Relaxed structures: Pt2Sn3

The amount of Cd in Pt2Sn3 was varied, by putting it in place of one Sn atom (10-fold site) in cells of 40 and 10 atoms. In each cell the atoms and the lattice relaxed.

Pt2Sn3 (P63/mmc), relaxed in HSE12s:
{"group": "P6_3/mmc", "cell": {"a": 4.347, "c": 13.013}, "sites": [["Pt", "4f", "1/3", "2/3", 0.1427], ["Sn", "2b", 0, 0, 0.25], ["Sn", "4f", "1/3", "2/3", 0.5711]]}

Cd substituting for Sn (10-fold site) in Pt2Sn3 (P63/mmc), 4.17% Cd, relaxed in r2SCAN:
{"group": "P3m1", "cell": {"a": 8.71, "c": 13.111}, "sites": [["Cd", "1a", 0, 0, 0.5705], ["Pt", "1a", 0, 0, 0.139], ["Pt", "1a", 0, 0, 0.3499], ["Pt", "1c", "2/3", "1/3", 0.6422], ["Pt", "1c", "2/3", "1/3", 0.8542], ["Pt", "3d", 0.0027, 0.5014, 0.358], ["Pt", "3d", 0.1666, 0.3332, 0.858], ["Pt", "3d", 0.1708, 0.3416, 0.6454], ["Pt", "3d", 0.5002, 0.0004, 0.144], ["Sn", "1a", 0, 0, 0.9288], ["Sn", "1b", "1/3", "2/3", 0.2547], ["Sn", "1b", "1/3", "2/3", 0.7545], ["Sn", "1c", "2/3", "1/3", 0.0704], ["Sn", "1c", "2/3", "1/3", 0.4281], ["Sn", "3d", 0.0003, 0.5002, 0.57], ["Sn", "3d", 0.1627, 0.3254, 0.4328], ["Sn", "3d", 0.1675, 0.3349, 0.0706], ["Sn", "3d", 0.3287, 0.1643, 0.7455], ["Sn", "3d", 0.3333, 0.1666, 0.2497], ["Sn", "3d", 0.5012, 0.0025, 0.9286]]}

Cd substituting for Sn (10-fold site) in Pt2Sn3 (P63/mmc), 4.17% Cd, relaxed in PBEsol:
{"group": "P3m1", "cell": {"a": 8.681, "c": 13.04}, "sites": [["Cd", "1a", 0, 0, 0.5697], ["Pt", "1a", 0, 0, 0.1395], ["Pt", "1a", 0, 0, 0.3492], ["Pt", "1c", "2/3", "1/3", 0.6432], ["Pt", "1c", "2/3", "1/3", 0.8538], ["Pt", "3d", 0.0029, 0.5015, 0.3575], ["Pt", "3d", 0.1666, 0.3333, 0.8574], ["Pt", "3d", 0.1702, 0.3404, 0.6458], ["Pt", "3d", 0.5002, 0.0005, 0.1447], ["Sn", "1a", 0, 0, 0.9286], ["Sn", "1b", "1/3", "2/3", 0.2544], ["Sn", "1b", "1/3", "2/3", 0.7534], ["Sn", "1c", "2/3", "1/3", 0.0705], ["Sn", "1c", "2/3", "1/3", 0.4282], ["Sn", "3d", 0.0003, 0.5002, 0.5703], ["Sn", "3d", 0.1626, 0.3251, 0.4327], ["Sn", "3d", 0.1675, 0.3351, 0.0708], ["Sn", "3d", 0.3284, 0.1642, 0.7456], ["Sn", "3d", 0.3335, 0.1668, 0.2498], ["Sn", "3d", 0.5012, 0.0023, 0.9285]]}

Cd substituting for Sn (10-fold site) in Pt2Sn3 (P63/mmc), 4.17% Cd, relaxed in HSE06:
{"group": "P3m1", "cell": {"a": 8.684, "c": 13.088}, "sites": [["Cd", "1a", 0, 0, 0.5701], ["Pt", "1a", 0, 0, 0.1392], ["Pt", "1a", 0, 0, 0.35], ["Pt", "1c", "2/3", "1/3", 0.6423], ["Pt", "1c", "2/3", "1/3", 0.8542], ["Pt", "3d", 0.0025, 0.5013, 0.3577], ["Pt", "3d", 0.1665, 0.333, 0.8579], ["Pt", "3d", 0.1712, 0.3424, 0.6455], ["Pt", "3d", 0.5002, 0.0004, 0.144], ["Sn", "1a", 0, 0, 0.9291], ["Sn", "1b", "1/3", "2/3", 0.2547], ["Sn", "1b", "1/3", "2/3", 0.7553], ["Sn", "1c", "2/3", "1/3", 0.0702], ["Sn", "1c", "2/3", "1/3", 0.4282], ["Sn", "3d", 0.0002, 0.5001, 0.5697], ["Sn", "3d", 0.1629, 0.3258, 0.4328], ["Sn", "3d", 0.1674, 0.3348, 0.0703], ["Sn", "3d", 0.3289, 0.1645, 0.7458], ["Sn", "3d", 0.333, 0.1665, 0.2496], ["Sn", "3d", 0.5012, 0.0024, 0.9288]]}

Cd substituting for Sn (10-fold site) in Pt2Sn3 (P63/mmc), 16.7% Cd, relaxed in r2SCAN:
10
Lattice="4.3096 0 0 -2.1548 3.7322 0 0 0 13.2864" pbc="T T T"
Sn 2.155 1.244 0.915
Pt 0 2.488 1.891
Sn 0 0 3.362
Pt 0 2.488 4.674
Sn 2.155 1.244 5.837
Cd 0 2.488 7.513
Pt 2.155 1.244 8.635
Sn 0 0 9.882
Pt 2.155 1.244 11.39
Sn 0 2.488 12.332

Cd substituting for Sn (10-fold site) in Pt2Sn3 (P63/mmc), 16.7% Cd, relaxed in PBEsol:
10
Lattice="4.2914 0 0 -2.1457 3.7164 0 0 0 13.2111" pbc="T T T"
Sn 2.146 1.239 0.913
Pt 0 2.478 1.891
Sn 0 0 3.343
Pt 0 2.478 4.648
Sn 2.146 1.239 5.807
Cd 0 2.478 7.469
Pt 2.146 1.239 8.587
Sn 0 0 9.819
Pt 2.146 1.239 11.317
Sn 0 2.478 12.261

Cd substituting for Sn (10-fold site) in Pt2Sn3 (P63/mmc), 16.7% Cd, relaxed in HSE06:
10
Lattice="4.2986 0 0 -2.1493 3.7227 0 0 0 13.2756" pbc="T T T"
Sn 2.149 1.241 0.91
Pt 0 2.482 1.887
Sn 0 0 3.355
Pt 0 2.482 4.661
Sn 2.149 1.241 5.829
Cd 0 2.482 7.501
Pt 2.149 1.241 8.634
Sn 0 0 9.894
Pt 2.149 1.241 11.382
Sn 0 2.482 12.324

Cd substituting for Sn (10-fold site) in Pt2Sn3 (P63/mmc), 16.7% Cd, relaxed in HSE12s:
10
Lattice="4.2921 0 0 -2.1461 3.7171 0 0 0 13.2578" pbc="T T T"
Sn 2.146 1.239 0.907
Pt 0 2.478 1.881
Sn 0 0 3.351
Pt 0 2.478 4.654
Sn 2.146 1.239 5.818
Cd 0 2.478 7.49
Pt 2.146 1.239 8.623
Sn 0 0 9.886
Pt 2.146 1.239 11.369
Sn 0 2.478 12.31
